PdSi2 (I4/mcm)

This crystal was built from PdPb2 (I4/mcm) by replacing Pb by Si.

VASP relaxed the cell in PBEsol, with PBE PAW potentials (Si, Pd), a 500 eV cutoff, Gaussian smearing of 0.1 eV. A copy was also relaxed with the machine-learned potential SevenNet-0.

Computing times, on virtual CPUs of a shared server
Method | k-points | One run
PBEsol (VASP) | 8×8×8 | 36 s on 1 CPU
r2SCAN (VASP) | 8×8×8 | 2.2 min on 1 CPU
SevenNet-0 | n/a | under 1 s on 1 CPU
One run is the wall time to compute the 6-atom cell from scratch, at fixed geometry with those k-points, plus any analysis of its bands, orbitals and charges, which differs between methods.

The density of states is a broadened average over interpolated bands, and can be 20% or more from the value at the Fermi level itself.

The crystal is tetragonal (I4/mcm). Its primitive cell in extended XYZ format, in Å:
6
Lattice="-2.875 2.875 2.6626 2.875 -2.875 2.6626 2.875 2.875 -2.6626" pbc="T T T"
Pd 0 0 1.331
Pd 0 0 3.994
Si 2.031 0.844 2.663
Si -0.844 2.031 2.663
Si 0.844 2.031 0
Si 3.719 0.844 0

Property | PBEsol | SevenNet-0
Formation energy (eV/atom) | −0.223 | −0.179
Volume per atom (Å³) | 14.67 | 14.94
Bulk modulus (GPa) | 152 | n/a
Density of states at E_F (states/eV per atom) | 0.36 | n/a
Shear modulus (GPa) | 37 | n/a
Debye temperature from elasticity (K) | 337 | n/a
Highest phonon at Γ (cm⁻¹) | 391 | 404

It has no band gap in PBEsol, and the states at the Fermi level are mainly Pd d and Si p.

At 0 K, PBEsol finds no imaginary vibration at the zone centre, though SevenNet-0 finds it unstable, with imaginary vibration at the zone centre (down to 144i cm⁻¹).